Hexagonal MoCrC2 from first principles

The starting structure is that of MoN (P6_3/mmc), with N replaced by C and half of the Mo replaced by Cr in one ordered arrangement.

We optimised the atoms and lattice with plane-wave PBEsol in Quantum ESPRESSO, keeping the symmetry. For comparison we relaxed it with the machine-learned potential PET-OMat-S.

Computing times, on virtual CPUs of a shared server
Method | k-points | One run
PBEsol (Quantum ESPRESSO) | 17×17×4 | 2.2 min on 8 CPUs
r2SCAN (VASP) | 17×17×4 | not given
PET-OMat-S | n/a | under 1 s on 1 CPU
One run is the wall time to compute the 8-atom cell from scratch, at fixed geometry with those k-points, plus any analysis of its bands, orbitals and charges, which differs between methods.

The density of states is a broadened average over interpolated bands, and can be 20% or more from the value at the Fermi level itself. The properties listed below are for a state with no moment on Cr. The formation energy's elemental references include diamond-cubic C. The k-mesh alone can make changes of about 3% in the density of states, so its trend here is hardly resolved. A review of the runs doubts the density of states, as the average over energy may be far from the value at the Fermi level itself, and can even change the other way.

The crystal is hexagonal (P63/mmc). Its primitive cell in POSCAR format:
MoCrC2
1.0
-2.794 0 0
1.397 -2.4197 0
0 0 10.8629
C Cr Mo
4 2 2
Direct
0.3333 0.6667 0.3646
0.6667 0.3333 0.6354
0.6667 0.3333 0.8646
0.3333 0.6667 0.1354
0 0 0.25
0 0 0.75
0 0 0.5
0 0 0

At 0 K, PET-OMat-S finds no imaginary vibration in a supercell of 32 atoms.

Method | Formation energy (eV/atom) | Volume per atom (Å³) | Bulk modulus (GPa) | Density of states at E_F (states/eV per atom)
PBEsol | −0.049 | 9.18 | n/a | 0.31
PET-OMat-S | −0.018 | 9.38 | 349 | n/a

It has no band gap in PBEsol, and the states at the Fermi level are mainly Mo d and Cr d.